Relaxed structures: In2AlAs3

In In2AlAs3, every As atom was replaced by N or P. Each began in the structure of In2AlAs3, and the atoms and the lattice relaxed within its symmetry.

In2AlAs3 (I-4m2), relaxed in optB88-vdW (Quantum ESPRESSO):
{"group": "I-4m2", "cell": {"a": 4.252, "c": 18.059}, "sites": [["Al", "2c", 0, 0.5, 0.25], ["As", "2a", 0, 0, 0], ["As", "4e", 0, 0, 0.3239], ["In", "4f", 0, 0.5, 0.5876]]}

In2AlAs3 (I-4m2), relaxed in revTPSS (VASP):
{"group": "I-4m2", "cell": {"a": 4.218, "c": 17.891}, "sites": [["Al", "2c", 0, 0.5, 0.25], ["As", "2a", 0, 0, 0], ["As", "4e", 0, 0, 0.3239], ["In", "4f", 0, 0.5, 0.5876]]}

In2AlAs3 (I-4m2), relaxed in LDA (SIESTA):
{"group": "I-4m2", "cell": {"a": 4.192, "c": 17.741}, "sites": [["Al", "2c", 0, 0.5, 0.25], ["As", "2a", 0, 0, 0], ["As", "4e", 0, 0, 0.3245], ["In", "4f", 0, 0.5, 0.5873]]}

In2AlN3 (I-4m2), relaxed in r2SCAN (VASP):
{"group": "I-4m2", "cell": {"a": 3.371, "c": 14.458}, "sites": [["Al", "2c", 0, 0.5, 0.25], ["In", "4f", 0, 0.5, 0.5916], ["N", "2a", 0, 0, 0], ["N", "4e", 0, 0, 0.3156]]}

In2AlN3 (I-4m2), relaxed in revTPSS (VASP):
{"group": "I-4m2", "cell": {"a": 3.384, "c": 14.518}, "sites": [["Al", "2c", 0, 0.5, 0.25], ["In", "4f", 0, 0.5, 0.592], ["N", "2a", 0, 0, 0], ["N", "4e", 0, 0, 0.3147]]}

In2AlP3 (I-4m2), relaxed in r2SCAN (VASP):
{"group": "I-4m2", "cell": {"a": 4.066, "c": 17.278}, "sites": [["Al", "2c", 0, 0.5, 0.25], ["In", "4f", 0, 0.5, 0.5877], ["P", "2a", 0, 0, 0], ["P", "4e", 0, 0, 0.3237]]}

In2AlP3 (I-4m2), relaxed in optB88-vdW (Quantum ESPRESSO):
{"group": "I-4m2", "cell": {"a": 4.094, "c": 17.409}, "sites": [["Al", "2c", 0, 0.5, 0.25], ["In", "4f", 0, 0.5, 0.5878], ["P", "2a", 0, 0, 0], ["P", "4e", 0, 0, 0.3234]]}

In2AlP3 (I-4m2), relaxed in revTPSS (VASP):
{"group": "I-4m2", "cell": {"a": 4.074, "c": 17.308}, "sites": [["Al", "2c", 0, 0.5, 0.25], ["In", "4f", 0, 0.5, 0.5879], ["P", "2a", 0, 0, 0], ["P", "4e", 0, 0, 0.3232]]}

In2AlP3 (I-4m2), relaxed in LDA (SIESTA):
{"group": "I-4m2", "cell": {"a": 4.045, "c": 17.131}, "sites": [["Al", "2c", 0, 0.5, 0.25], ["In", "4f", 0, 0.5, 0.5876], ["P", "2a", 0, 0, 0], ["P", "4e", 0, 0, 0.3241]]}

In2AlP3 (I-4m2), held on the lattice of In2AlAs3, relaxed in r2SCAN (VASP):
{"group": "I-4m2", "cell": {"a": 4.212, "c": 17.887}, "sites": [["Al", "2c", 0, 0.5, 0.25], ["In", "4f", 0, 0.5, 0.5875], ["P", "2a", 0, 0, 0], ["P", "4e", 0, 0, 0.3241]]}

In2AlP3 (I-4m2), held on the lattice of In2AlAs3, relaxed in revTPSS (VASP):
{"group": "I-4m2", "cell": {"a": 4.218, "c": 17.891}, "sites": [["Al", "2c", 0, 0.5, 0.25], ["In", "4f", 0, 0.5, 0.5877], ["P", "2a", 0, 0, 0], ["P", "4e", 0, 0, 0.3236]]}
